Relaxed structures: Zr5SSe9

Hydrostatic pressure was applied to Zr5SSe9. The atoms and the lattice relaxed at each pressure.

Zr5SSe9 (P3m1), relaxed in r2SCAN+rVV10 (our DFT code):
{"group": "P3m1", "cell": {"a": 3.778, "c": 30.751}, "sites": [["S", "1b", "1/3", "2/3", 0.2483], ["Se", "1b", "1/3", "2/3", 0.0528], ["Se", "1b", "1/3", "2/3", 0.4488], ["Se", "1b", "1/3", "2/3", 0.6501], ["Se", "1b", "1/3", "2/3", 0.8515], ["Se", "1c", "2/3", "1/3", 0.1519], ["Se", "1c", "2/3", "1/3", 0.3466], ["Se", "1c", "2/3", "1/3", 0.5478], ["Se", "1c", "2/3", "1/3", 0.7492], ["Se", "1c", "2/3", "1/3", 0.9505], ["Zr", "1a", 0, 0, 0.0017], ["Zr", "1a", 0, 0, 0.2039], ["Zr", "1a", 0, 0, 0.3977], ["Zr", "1a", 0, 0, 0.599], ["Zr", "1a", 0, 0, 0.8003]]}

Zr5SSe9 (P3m1), at 1.5 GPa, relaxed in HSE06+D3 (VASP):
{"group": "P3m1", "cell": {"a": 3.732, "c": 30.179}, "sites": [["S", "1b", "1/3", "2/3", 0.2491], ["Se", "1b", "1/3", "2/3", 0.0538], ["Se", "1b", "1/3", "2/3", 0.4501], ["Se", "1b", "1/3", "2/3", 0.6513], ["Se", "1b", "1/3", "2/3", 0.8526], ["Se", "1c", "2/3", "1/3", 0.1507], ["Se", "1c", "2/3", "1/3", 0.3456], ["Se", "1c", "2/3", "1/3", 0.5469], ["Se", "1c", "2/3", "1/3", 0.7481], ["Se", "1c", "2/3", "1/3", 0.9493], ["Zr", "1a", 0, 0, 0.0016], ["Zr", "1a", 0, 0, 0.2037], ["Zr", "1a", 0, 0, 0.3978], ["Zr", "1a", 0, 0, 0.5991], ["Zr", "1a", 0, 0, 0.8003]]}

Zr5SSe9 (P3m1), at 1.5 GPa, relaxed in rVV10 (our DFT code):
{"group": "P3m1", "cell": {"a": 3.78, "c": 30.015}, "sites": [["S", "1b", "1/3", "2/3", 0.2504], ["Se", "1b", "1/3", "2/3", 0.0554], ["Se", "1b", "1/3", "2/3", 0.4509], ["Se", "1b", "1/3", "2/3", 0.6524], ["Se", "1b", "1/3", "2/3", 0.8539], ["Se", "1c", "2/3", "1/3", 0.1498], ["Se", "1c", "2/3", "1/3", 0.3439], ["Se", "1c", "2/3", "1/3", 0.5453], ["Se", "1c", "2/3", "1/3", 0.7468], ["Se", "1c", "2/3", "1/3", 0.9483], ["Zr", "1a", 0, 0, 0.0019], ["Zr", "1a", 0, 0, 0.2043], ["Zr", "1a", 0, 0, 0.3974], ["Zr", "1a", 0, 0, 0.5989], ["Zr", "1a", 0, 0, 0.8004]]}

Zr5SSe9 (P3m1), at 1.5 GPa, relaxed in r2SCAN+D3(BJ) (our DFT code):
{"group": "P3m1", "cell": {"a": 3.746, "c": 29.871}, "sites": [["S", "1b", "1/3", "2/3", 0.2499], ["Se", "1b", "1/3", "2/3", 0.0545], ["Se", "1b", "1/3", "2/3", 0.4503], ["Se", "1b", "1/3", "2/3", 0.6517], ["Se", "1b", "1/3", "2/3", 0.8531], ["Se", "1c", "2/3", "1/3", 0.1504], ["Se", "1c", "2/3", "1/3", 0.3448], ["Se", "1c", "2/3", "1/3", 0.5462], ["Se", "1c", "2/3", "1/3", 0.7476], ["Se", "1c", "2/3", "1/3", 0.949], ["Zr", "1a", 0, 0, 0.0017], ["Zr", "1a", 0, 0, 0.204], ["Zr", "1a", 0, 0, 0.3976], ["Zr", "1a", 0, 0, 0.599], ["Zr", "1a", 0, 0, 0.8003]]}

Zr5SSe9 (P3m1), at 1.5 GPa, relaxed in r2SCAN+rVV10 (our DFT code):
{"group": "P3m1", "cell": {"a": 3.75, "c": 29.937}, "sites": [["S", "1b", "1/3", "2/3", 0.2498], ["Se", "1b", "1/3", "2/3", 0.0544], ["Se", "1b", "1/3", "2/3", 0.4503], ["Se", "1b", "1/3", "2/3", 0.6517], ["Se", "1b", "1/3", "2/3", 0.853], ["Se", "1c", "2/3", "1/3", 0.1504], ["Se", "1c", "2/3", "1/3", 0.3449], ["Se", "1c", "2/3", "1/3", 0.5463], ["Se", "1c", "2/3", "1/3", 0.7476], ["Se", "1c", "2/3", "1/3", 0.949], ["Zr", "1a", 0, 0, 0.0017], ["Zr", "1a", 0, 0, 0.204], ["Zr", "1a", 0, 0, 0.3976], ["Zr", "1a", 0, 0, 0.599], ["Zr", "1a", 0, 0, 0.8003]]}

Zr5SSe9 (P3m1), at 3 GPa, relaxed in HSE06+D3 (VASP):
{"group": "P3m1", "cell": {"a": 3.705, "c": 29.515}, "sites": [["S", "1b", "1/3", "2/3", 0.2505], ["Se", "1b", "1/3", "2/3", 0.0552], ["Se", "1b", "1/3", "2/3", 0.4513], ["Se", "1b", "1/3", "2/3", 0.6526], ["Se", "1b", "1/3", "2/3", 0.8539], ["Se", "1c", "2/3", "1/3", 0.1495], ["Se", "1c", "2/3", "1/3", 0.3442], ["Se", "1c", "2/3", "1/3", 0.5455], ["Se", "1c", "2/3", "1/3", 0.7468], ["Se", "1c", "2/3", "1/3", 0.9481], ["Zr", "1a", 0, 0, 0.0016], ["Zr", "1a", 0, 0, 0.2038], ["Zr", "1a", 0, 0, 0.3977], ["Zr", "1a", 0, 0, 0.599], ["Zr", "1a", 0, 0, 0.8003]]}

Zr5SSe9 (P3m1), at 3 GPa, relaxed in rVV10 (our DFT code):
{"group": "P3m1", "cell": {"a": 3.752, "c": 29.539}, "sites": [["S", "1b", "1/3", "2/3", 0.2514], ["Se", "1b", "1/3", "2/3", 0.0564], ["Se", "1b", "1/3", "2/3", 0.4519], ["Se", "1b", "1/3", "2/3", 0.6534], ["Se", "1b", "1/3", "2/3", 0.8549], ["Se", "1c", "2/3", "1/3", 0.1488], ["Se", "1c", "2/3", "1/3", 0.3428], ["Se", "1c", "2/3", "1/3", 0.5443], ["Se", "1c", "2/3", "1/3", 0.7458], ["Se", "1c", "2/3", "1/3", 0.9473], ["Zr", "1a", 0, 0, 0.0019], ["Zr", "1a", 0, 0, 0.2043], ["Zr", "1a", 0, 0, 0.3973], ["Zr", "1a", 0, 0, 0.5989], ["Zr", "1a", 0, 0, 0.8004]]}

Zr5SSe9 (P3m1), at 3 GPa, relaxed in r2SCAN+D3(BJ) (our DFT code):
{"group": "P3m1", "cell": {"a": 3.72, "c": 29.364}, "sites": [["S", "1b", "1/3", "2/3", 0.2509], ["Se", "1b", "1/3", "2/3", 0.0555], ["Se", "1b", "1/3", "2/3", 0.4513], ["Se", "1b", "1/3", "2/3", 0.6527], ["Se", "1b", "1/3", "2/3", 0.8541], ["Se", "1c", "2/3", "1/3", 0.1494], ["Se", "1c", "2/3", "1/3", 0.3438], ["Se", "1c", "2/3", "1/3", 0.5451], ["Se", "1c", "2/3", "1/3", 0.7466], ["Se", "1c", "2/3", "1/3", 0.948], ["Zr", "1a", 0, 0, 0.0018], ["Zr", "1a", 0, 0, 0.204], ["Zr", "1a", 0, 0, 0.3975], ["Zr", "1a", 0, 0, 0.5989], ["Zr", "1a", 0, 0, 0.8003]]}

Zr5SSe9 (P3m1), at 3 GPa, relaxed in r2SCAN+rVV10 (our DFT code):
{"group": "P3m1", "cell": {"a": 3.724, "c": 29.418}, "sites": [["S", "1b", "1/3", "2/3", 0.2509], ["Se", "1b", "1/3", "2/3", 0.0555], ["Se", "1b", "1/3", "2/3", 0.4513], ["Se", "1b", "1/3", "2/3", 0.6527], ["Se", "1b", "1/3", "2/3", 0.8541], ["Se", "1c", "2/3", "1/3", 0.1494], ["Se", "1c", "2/3", "1/3", 0.3438], ["Se", "1c", "2/3", "1/3", 0.5452], ["Se", "1c", "2/3", "1/3", 0.7466], ["Se", "1c", "2/3", "1/3", 0.948], ["Zr", "1a", 0, 0, 0.0018], ["Zr", "1a", 0, 0, 0.204], ["Zr", "1a", 0, 0, 0.3975], ["Zr", "1a", 0, 0, 0.5989], ["Zr", "1a", 0, 0, 0.8004]]}

Zr5SSe9 (P3m1), at 4.5 GPa, relaxed in HSE06+D3 (VASP):
{"group": "P3m1", "cell": {"a": 3.68, "c": 29.059}, "sites": [["S", "1b", "1/3", "2/3", 0.2515], ["Se", "1b", "1/3", "2/3", 0.0562], ["Se", "1b", "1/3", "2/3", 0.4521], ["Se", "1b", "1/3", "2/3", 0.6535], ["Se", "1b", "1/3", "2/3", 0.8549], ["Se", "1c", "2/3", "1/3", 0.1486], ["Se", "1c", "2/3", "1/3", 0.3431], ["Se", "1c", "2/3", "1/3", 0.5445], ["Se", "1c", "2/3", "1/3", 0.7458], ["Se", "1c", "2/3", "1/3", 0.9472], ["Zr", "1a", 0, 0, 0.0017], ["Zr", "1a", 0, 0, 0.2039], ["Zr", "1a", 0, 0, 0.3976], ["Zr", "1a", 0, 0, 0.599], ["Zr", "1a", 0, 0, 0.8004]]}

Zr5SSe9 (P3m1), at 4.5 GPa, relaxed in rVV10 (our DFT code):
{"group": "P3m1", "cell": {"a": 3.726, "c": 29.193}, "sites": [["S", "1b", "1/3", "2/3", 0.2522], ["Se", "1b", "1/3", "2/3", 0.0572], ["Se", "1b", "1/3", "2/3", 0.4526], ["Se", "1b", "1/3", "2/3", 0.6542], ["Se", "1b", "1/3", "2/3", 0.8557], ["Se", "1c", "2/3", "1/3", 0.1481], ["Se", "1c", "2/3", "1/3", 0.342], ["Se", "1c", "2/3", "1/3", 0.5435], ["Se", "1c", "2/3", "1/3", 0.745], ["Se", "1c", "2/3", "1/3", 0.9466], ["Zr", "1a", 0, 0, 0.0019], ["Zr", "1a", 0, 0, 0.2044], ["Zr", "1a", 0, 0, 0.3973], ["Zr", "1a", 0, 0, 0.5988], ["Zr", "1a", 0, 0, 0.8004]]}

Zr5SSe9 (P3m1), at 4.5 GPa, relaxed in r2SCAN+D3(BJ) (our DFT code):
{"group": "P3m1", "cell": {"a": 3.697, "c": 28.981}, "sites": [["S", "1b", "1/3", "2/3", 0.2517], ["Se", "1b", "1/3", "2/3", 0.0564], ["Se", "1b", "1/3", "2/3", 0.4521], ["Se", "1b", "1/3", "2/3", 0.6535], ["Se", "1b", "1/3", "2/3", 0.855], ["Se", "1c", "2/3", "1/3", 0.1486], ["Se", "1c", "2/3", "1/3", 0.3429], ["Se", "1c", "2/3", "1/3", 0.5443], ["Se", "1c", "2/3", "1/3", 0.7457], ["Se", "1c", "2/3", "1/3", 0.9472], ["Zr", "1a", 0, 0, 0.0018], ["Zr", "1a", 0, 0, 0.2041], ["Zr", "1a", 0, 0, 0.3974], ["Zr", "1a", 0, 0, 0.5989], ["Zr", "1a", 0, 0, 0.8004]]}

Zr5SSe9 (P3m1), at 4.5 GPa, relaxed in r2SCAN+rVV10 (our DFT code):
{"group": "P3m1", "cell": {"a": 3.7, "c": 29.038}, "sites": [["S", "1b", "1/3", "2/3", 0.2517], ["Se", "1b", "1/3", "2/3", 0.0564], ["Se", "1b", "1/3", "2/3", 0.452], ["Se", "1b", "1/3", "2/3", 0.6535], ["Se", "1b", "1/3", "2/3", 0.8549], ["Se", "1c", "2/3", "1/3", 0.1486], ["Se", "1c", "2/3", "1/3", 0.3429], ["Se", "1c", "2/3", "1/3", 0.5443], ["Se", "1c", "2/3", "1/3", 0.7458], ["Se", "1c", "2/3", "1/3", 0.9472], ["Zr", "1a", 0, 0, 0.0018], ["Zr", "1a", 0, 0, 0.204], ["Zr", "1a", 0, 0, 0.3975], ["Zr", "1a", 0, 0, 0.5989], ["Zr", "1a", 0, 0, 0.8004]]}
